Relaxed structures: MgCd2S3

Hydrostatic pressure was applied to MgCd2S3. The atoms and the lattice relaxed at each pressure.

MgCd2S3 (P63mc), at 1.5 GPa, relaxed in r2SCAN (VASP):
{"group": "P6_3mc", "cell": {"a": 4.084, "c": 19.883}, "sites": [["Cd", "2b", "1/3", "2/3", 0.502], ["Cd", "2b", "1/3", "2/3", 0.8305], ["Mg", "2b", "1/3", "2/3", 0.1683], ["S", "2b", "1/3", "2/3", 0.0462], ["S", "2b", "1/3", "2/3", 0.3748], ["S", "2b", "1/3", "2/3", 0.7032]]}

MgCd2S3 (P63mc), at 1.5 GPa, relaxed in PBE (VASP):
{"group": "P6_3mc", "cell": {"a": 4.113, "c": 20.008}, "sites": [["Cd", "2b", "1/3", "2/3", 0.5021], ["Cd", "2b", "1/3", "2/3", 0.8305], ["Mg", "2b", "1/3", "2/3", 0.1684], ["S", "2b", "1/3", "2/3", 0.0461], ["S", "2b", "1/3", "2/3", 0.3747], ["S", "2b", "1/3", "2/3", 0.7031]]}

MgCd2S3 (P63mc), at 1.5 GPa, relaxed in LDA (CP2K):
{"group": "P6_3mc", "cell": {"a": 4.047, "c": 19.665}, "sites": [["Cd", "2b", "1/3", "2/3", 0.5018], ["Cd", "2b", "1/3", "2/3", 0.8312], ["Mg", "2b", "1/3", "2/3", 0.1682], ["S", "2b", "1/3", "2/3", 0.0447], ["S", "2b", "1/3", "2/3", 0.3748], ["S", "2b", "1/3", "2/3", 0.7043]]}

MgCd2S3 (P63mc), at 3 GPa, relaxed in r2SCAN (VASP):
{"group": "P6_3mc", "cell": {"a": 4.054, "c": 19.748}, "sites": [["Cd", "2b", "1/3", "2/3", 0.502], ["Cd", "2b", "1/3", "2/3", 0.8303], ["Mg", "2b", "1/3", "2/3", 0.1685], ["S", "2b", "1/3", "2/3", 0.0464], ["S", "2b", "1/3", "2/3", 0.3748], ["S", "2b", "1/3", "2/3", 0.703]]}

MgCd2S3 (P63mc), at 3 GPa, relaxed in PBE (VASP):
{"group": "P6_3mc", "cell": {"a": 4.081, "c": 19.853}, "sites": [["Cd", "2b", "1/3", "2/3", 0.5021], ["Cd", "2b", "1/3", "2/3", 0.8303], ["Mg", "2b", "1/3", "2/3", 0.1686], ["S", "2b", "1/3", "2/3", 0.0463], ["S", "2b", "1/3", "2/3", 0.3747], ["S", "2b", "1/3", "2/3", 0.7029]]}

MgCd2S3 (P63mc), at 3 GPa, relaxed in LDA (CP2K):
{"group": "P6_3mc", "cell": {"a": 4.018, "c": 19.533}, "sites": [["Cd", "2b", "1/3", "2/3", 0.5019], ["Cd", "2b", "1/3", "2/3", 0.831], ["Mg", "2b", "1/3", "2/3", 0.1683], ["S", "2b", "1/3", "2/3", 0.0449], ["S", "2b", "1/3", "2/3", 0.3748], ["S", "2b", "1/3", "2/3", 0.7041]]}

MgCd2S3 (P63mc), at 4.5 GPa, relaxed in r2SCAN (VASP):
{"group": "P6_3mc", "cell": {"a": 4.027, "c": 19.626}, "sites": [["Cd", "2b", "1/3", "2/3", 0.502], ["Cd", "2b", "1/3", "2/3", 0.8301], ["Mg", "2b", "1/3", "2/3", 0.1686], ["S", "2b", "1/3", "2/3", 0.0466], ["S", "2b", "1/3", "2/3", 0.3749], ["S", "2b", "1/3", "2/3", 0.7028]]}

MgCd2S3 (P63mc), at 4.5 GPa, relaxed in PBE (VASP):
{"group": "P6_3mc", "cell": {"a": 4.052, "c": 19.714}, "sites": [["Cd", "2b", "1/3", "2/3", 0.5021], ["Cd", "2b", "1/3", "2/3", 0.8301], ["Mg", "2b", "1/3", "2/3", 0.1688], ["S", "2b", "1/3", "2/3", 0.0465], ["S", "2b", "1/3", "2/3", 0.3748], ["S", "2b", "1/3", "2/3", 0.7027]]}

MgCd2S3 (P63mc), at 4.5 GPa, relaxed in LDA (CP2K):
{"group": "P6_3mc", "cell": {"a": 3.99, "c": 19.425}, "sites": [["Cd", "2b", "1/3", "2/3", 0.5019], ["Cd", "2b", "1/3", "2/3", 0.8309], ["Mg", "2b", "1/3", "2/3", 0.1681], ["S", "2b", "1/3", "2/3", 0.0451], ["S", "2b", "1/3", "2/3", 0.375], ["S", "2b", "1/3", "2/3", 0.704]]}

MgCd2S3 (P63mc), at 6 GPa, relaxed in r2SCAN (VASP):
{"group": "P6_3mc", "cell": {"a": 4.002, "c": 19.512}, "sites": [["Cd", "2b", "1/3", "2/3", 0.502], ["Cd", "2b", "1/3", "2/3", 0.8299], ["Mg", "2b", "1/3", "2/3", 0.1688], ["S", "2b", "1/3", "2/3", 0.0468], ["S", "2b", "1/3", "2/3", 0.3749], ["S", "2b", "1/3", "2/3", 0.7027]]}

MgCd2S3 (P63mc), at 6 GPa, relaxed in PBE (VASP):
{"group": "P6_3mc", "cell": {"a": 4.025, "c": 19.587}, "sites": [["Cd", "2b", "1/3", "2/3", 0.5021], ["Cd", "2b", "1/3", "2/3", 0.83], ["Mg", "2b", "1/3", "2/3", 0.1689], ["S", "2b", "1/3", "2/3", 0.0467], ["S", "2b", "1/3", "2/3", 0.3748], ["S", "2b", "1/3", "2/3", 0.7025]]}

MgCd2S3 (P63mc), at 6 GPa, relaxed in PBEsol (GPAW):
{"group": "P6_3mc", "cell": {"a": 3.979, "c": 19.291}, "sites": [["Cd", "2b", "1/3", "2/3", 0.5019], ["Cd", "2b", "1/3", "2/3", 0.8307], ["Mg", "2b", "1/3", "2/3", 0.1689], ["S", "2b", "1/3", "2/3", 0.0455], ["S", "2b", "1/3", "2/3", 0.3746], ["S", "2b", "1/3", "2/3", 0.7033]]}

MgCd2S3 (P63mc), at 6 GPa, relaxed in LDA (CP2K):
{"group": "P6_3mc", "cell": {"a": 3.966, "c": 19.314}, "sites": [["Cd", "2b", "1/3", "2/3", 0.5019], ["Cd", "2b", "1/3", "2/3", 0.8307], ["Mg", "2b", "1/3", "2/3", 0.1683], ["S", "2b", "1/3", "2/3", 0.0453], ["S", "2b", "1/3", "2/3", 0.375], ["S", "2b", "1/3", "2/3", 0.7038]]}
